Orthorhombic TlAlZr2O6 from first principles

This crystal was built from TlGaZr2O6 (Amm2; itself made from PbZrO3 by substitution) by replacing Ga by Al.

PBEsol: plane-wave DFT (VASP), gave the structure
HSE06@PBE: hybrid DFT (GPAW), at the PBEsol geometry
SevenNet-0: machine-learned potential, relaxed for itself

Computing times, on virtual CPUs of a shared server
Method | k-points | One run
PBEsol (VASP) | 4×7×7 | not given
HSE06@PBE (GPAW) | 2×4×4 | 6.7 min on 4 CPUs
SevenNet-0 | n/a | under 1 s on 1 CPU
One run is the wall time to compute the 10-atom cell from scratch, at fixed geometry with those k-points, plus any analysis of its bands, orbitals and charges, which differs between methods.

The cell's proportions changed by 48% as it relaxed. A machine-learned potential finds that this structure, once disturbed, distorts and gains at least 92 meV per atom. Spin-orbit coupling is left out of the properties listed below, though the crystal holds Tl.

The crystal is orthorhombic (Amm2). Its primitive cell in fractional coordinates:
a, b, c = 7.327, 5.113, 5.113 Å; α, β, γ = 68.06°, 90°, 90°
O 0.1807 0.0783 0.6245
O 0.1807 0.6245 0.0783
O 0 0.6063 0.6063
O 0.8193 0.0783 0.6245
O 0.8193 0.6245 0.0783
O 0.5 0.5376 0.5376
Al 0 0.8194 0.8194
Zr 0.2319 0.4751 0.4751
Zr 0.7681 0.4751 0.4751
Tl 0.5 0.895 0.895

Zr has 4 O at 1.92 to 2.03 Å; Al has 5 O at 1.81 to 1.87 Å; Tl has 7 O at 2.70 to 3.11 Å.

Property | Method and value
Band gap (eV) | PBEsol gives 2.71, HSE06@PBE gives 3.75
Formation energy (eV/atom) | PBEsol gives −2.678, SevenNet-0 gives −2.614
Volume per atom (Å³) | PBEsol gives 17.77, SevenNet-0 gives 19.10
Bulk modulus (GPa) | SevenNet-0 gives 46
Harmonic-mean electron mass (m_e) | PBEsol gives 0.821

In PBEsol the gap is indirect; the valence edge is mainly O p and Tl s; the conduction edge is mainly Tl p and O p.

At 0 K, SevenNet-0 finds it unstable, with imaginary vibration in a supercell of 80 atoms (down to 71i cm⁻¹).